Relaxed structures: NiSBr

A uniaxial stress strained a sheet of NiSBr along a shortest lattice vector. Positive strain is tensile. The atoms and the rest of the lattice relaxed, so that the only stress is the imposed one.

A sheet of NiSBr, +1.5% uniaxial strain along a shortest lattice vector, relaxed in LDA (VASP):
6
Lattice="0 -4.5195 0 3.3572 0 0 0 0 18.5638" pbc="T T F"
Br 1.679 -2.26 6.661
Ni 0 -2.26 8.332
S 0 0 8.784
S 1.679 -2.26 9.78
Ni 1.679 0 10.232
Br 0 0 11.902

A sheet of NiSBr, +3% uniaxial strain along a shortest lattice vector, relaxed in LDA (VASP):
6
Lattice="0 -4.4987 0 3.4068 0 0 0 0 18.5638" pbc="T T F"
Br 1.703 -2.249 6.676
Ni 0 -2.249 8.331
S 0 0 8.795
S 1.703 -2.249 9.769
Ni 1.703 0 10.233
Br 0 0 11.888

A sheet of NiSBr, +6% uniaxial strain along a shortest lattice vector, relaxed in LDA (VASP):
6
Lattice="0 -4.4547 0 3.506 0 0 0 0 18.5638" pbc="T T F"
Br 1.753 -2.227 6.702
Ni 0 -2.227 8.329
S 0 0 8.815
S 1.753 -2.227 9.749
Ni 1.753 0 10.234
Br 0 0 11.862

A sheet of NiSBr, +6% uniaxial strain along a shortest lattice vector, other dimensions held, relaxed in LDA (VASP):
6
Lattice="0 -4.5401 0 3.506 0 0 0 0 18.5638" pbc="T T F"
Br 1.753 -2.27 6.731
Ni 0 -2.27 8.352
S 0 0 8.802
S 1.753 -2.27 9.762
Ni 1.753 0 10.212
Br 0 0 11.833
